Relaxed structures: CuIr3

A uniaxial stress strained CuIr3 along [100]. Positive strain is tensile. Indices refer to the conventional cell of the ordered crystal (Cmmm). On the cubic axes of the simpler crystal in which Cu and Ir aren't told apart, [100] is of the type <110>. The atoms and the rest of the lattice relaxed, so that the only stress is the imposed one.

CuIr3 (Cmmm), relaxed in PBEsol (our DFT code):
{"group": "Cmmm", "cell": {"a": 5.313, "b": 7.657, "c": 2.67}, "sites": [["Cu", "2a", 0, 0, 0], ["Ir", "2b", 0, 0.5, 0], ["Ir", "4f", 0.25, 0.25, 0.5]]}

CuIr3 (Cmmm), relaxed in optB88-vdW (CP2K):
{"group": "Cmmm", "cell": {"a": 5.39, "b": 7.773, "c": 2.703}, "sites": [["Cu", "2a", 0, 0, 0], ["Ir", "2b", 0, 0.5, 0], ["Ir", "4f", 0.25, 0.25, 0.5]]}

CuIr3 (Cmmm), -2.4% uniaxial strain along [100], relaxed in PBEsol (our DFT code):
{"group": "Cmmm", "cell": {"a": 5.186, "b": 7.757, "c": 2.676}, "sites": [["Cu", "2a", 0, 0, 0], ["Ir", "2b", 0, 0.5, 0], ["Ir", "4f", 0.25, 0.25, 0.5]]}

CuIr3 (Cmmm), -2.4% uniaxial strain along [100], relaxed in r2SCAN (VASP):
{"group": "Cmmm", "cell": {"a": 5.218, "b": 7.806, "c": 2.69}, "sites": [["Cu", "2a", 0, 0, 0], ["Ir", "2b", 0, 0.5, 0], ["Ir", "4f", 0.25, 0.25, 0.5]]}

CuIr3 (Cmmm), -2.4% uniaxial strain along [100], relaxed in HSE06 (our DFT code):
{"group": "Cmmm", "cell": {"a": 5.204, "b": 7.781, "c": 2.669}, "sites": [["Cu", "2a", 0, 0, 0], ["Ir", "2b", 0, 0.5, 0], ["Ir", "4f", 0.25, 0.25, 0.5]]}

CuIr3 (Cmmm), -2.4% uniaxial strain along [100], relaxed in optB88-vdW (CP2K):
{"group": "Cmmm", "cell": {"a": 5.261, "b": 7.876, "c": 2.709}, "sites": [["Cu", "2a", 0, 0, 0], ["Ir", "2b", 0, 0.5, 0], ["Ir", "4f", 0.25, 0.25, 0.5]]}

CuIr3 (Cmmm), -1.2% uniaxial strain along [100], relaxed in PBEsol (our DFT code):
{"group": "Cmmm", "cell": {"a": 5.25, "b": 7.707, "c": 2.673}, "sites": [["Cu", "2a", 0, 0, 0], ["Ir", "2b", 0, 0.5, 0], ["Ir", "4f", 0.25, 0.25, 0.5]]}

CuIr3 (Cmmm), -1.2% uniaxial strain along [100], relaxed in r2SCAN (VASP):
{"group": "Cmmm", "cell": {"a": 5.282, "b": 7.755, "c": 2.687}, "sites": [["Cu", "2a", 0, 0, 0], ["Ir", "2b", 0, 0.5, 0], ["Ir", "4f", 0.25, 0.25, 0.5]]}

CuIr3 (Cmmm), -1.2% uniaxial strain along [100], relaxed in HSE06 (our DFT code):
{"group": "Cmmm", "cell": {"a": 5.268, "b": 7.734, "c": 2.664}, "sites": [["Cu", "2a", 0, 0, 0], ["Ir", "2b", 0, 0.5, 0], ["Ir", "4f", 0.25, 0.25, 0.5]]}

CuIr3 (Cmmm), -1.2% uniaxial strain along [100], relaxed in optB88-vdW (CP2K):
{"group": "Cmmm", "cell": {"a": 5.325, "b": 7.825, "c": 2.706}, "sites": [["Cu", "2a", 0, 0, 0], ["Ir", "2b", 0, 0.5, 0], ["Ir", "4f", 0.25, 0.25, 0.5]]}

CuIr3 (Cmmm), +1.2% uniaxial strain along [100], relaxed in PBEsol (our DFT code):
{"group": "Cmmm", "cell": {"a": 5.377, "b": 7.606, "c": 2.668}, "sites": [["Cu", "2a", 0, 0, 0], ["Ir", "2b", 0, 0.5, 0], ["Ir", "4f", 0.25, 0.25, 0.5]]}

CuIr3 (Cmmm), +1.2% uniaxial strain along [100], relaxed in r2SCAN (VASP):
{"group": "Cmmm", "cell": {"a": 5.41, "b": 7.654, "c": 2.682}, "sites": [["Cu", "2a", 0, 0, 0], ["Ir", "2b", 0, 0.5, 0], ["Ir", "4f", 0.25, 0.25, 0.5]]}

CuIr3 (Cmmm), +1.2% uniaxial strain along [100], relaxed in HSE06 (our DFT code):
{"group": "Cmmm", "cell": {"a": 5.395, "b": 7.635, "c": 2.659}, "sites": [["Cu", "2a", 0, 0, 0], ["Ir", "2b", 0, 0.5, 0], ["Ir", "4f", 0.25, 0.25, 0.5]]}

CuIr3 (Cmmm), +1.2% uniaxial strain along [100], relaxed in optB88-vdW (CP2K):
{"group": "Cmmm", "cell": {"a": 5.455, "b": 7.722, "c": 2.7}, "sites": [["Cu", "2a", 0, 0, 0], ["Ir", "2b", 0, 0.5, 0], ["Ir", "4f", 0.25, 0.25, 0.5]]}

CuIr3 (Cmmm), +2.4% uniaxial strain along [100], relaxed in PBEsol (our DFT code):
{"group": "Cmmm", "cell": {"a": 5.441, "b": 7.555, "c": 2.666}, "sites": [["Cu", "2a", 0, 0, 0], ["Ir", "2b", 0, 0.5, 0], ["Ir", "4f", 0.25, 0.25, 0.5]]}

CuIr3 (Cmmm), +2.4% uniaxial strain along [100], relaxed in r2SCAN (VASP):
{"group": "Cmmm", "cell": {"a": 5.474, "b": 7.602, "c": 2.68}, "sites": [["Cu", "2a", 0, 0, 0], ["Ir", "2b", 0, 0.5, 0], ["Ir", "4f", 0.25, 0.25, 0.5]]}

CuIr3 (Cmmm), +2.4% uniaxial strain along [100], relaxed in HSE06 (our DFT code):
{"group": "Cmmm", "cell": {"a": 5.459, "b": 7.584, "c": 2.656}, "sites": [["Cu", "2a", 0, 0, 0], ["Ir", "2b", 0, 0.5, 0], ["Ir", "4f", 0.25, 0.25, 0.5]]}

CuIr3 (Cmmm), +2.4% uniaxial strain along [100], relaxed in optB88-vdW (CP2K):
{"group": "Cmmm", "cell": {"a": 5.519, "b": 7.669, "c": 2.698}, "sites": [["Cu", "2a", 0, 0, 0], ["Ir", "2b", 0, 0.5, 0], ["Ir", "4f", 0.25, 0.25, 0.5]]}

CuIr3 (Cmmm), +2.4% uniaxial strain along [100], other dimensions held, relaxed in PBEsol (our DFT code):
{"group": "Cmmm", "cell": {"a": 5.441, "b": 7.657, "c": 2.67}, "sites": [["Cu", "2a", 0, 0, 0], ["Ir", "2b", 0, 0.5, 0], ["Ir", "4f", 0.25, 0.25, 0.5]]}

CuIr3 (Cmmm), +2.4% uniaxial strain along [100], other dimensions held, relaxed in r2SCAN (VASP):
{"group": "Cmmm", "cell": {"a": 5.474, "b": 7.703, "c": 2.685}, "sites": [["Cu", "2a", 0, 0, 0], ["Ir", "2b", 0, 0.5, 0], ["Ir", "4f", 0.25, 0.25, 0.5]]}

CuIr3 (Cmmm), +2.4% uniaxial strain along [100], other dimensions held, relaxed in HSE06 (our DFT code):
{"group": "Cmmm", "cell": {"a": 5.459, "b": 7.684, "c": 2.662}, "sites": [["Cu", "2a", 0, 0, 0], ["Ir", "2b", 0, 0.5, 0], ["Ir", "4f", 0.25, 0.25, 0.5]]}

CuIr3 (Cmmm), +2.4% uniaxial strain along [100], other dimensions held, relaxed in optB88-vdW (CP2K):
{"group": "Cmmm", "cell": {"a": 5.519, "b": 7.774, "c": 2.702}, "sites": [["Cu", "2a", 0, 0, 0], ["Ir", "2b", 0, 0.5, 0], ["Ir", "4f", 0.25, 0.25, 0.5]]}
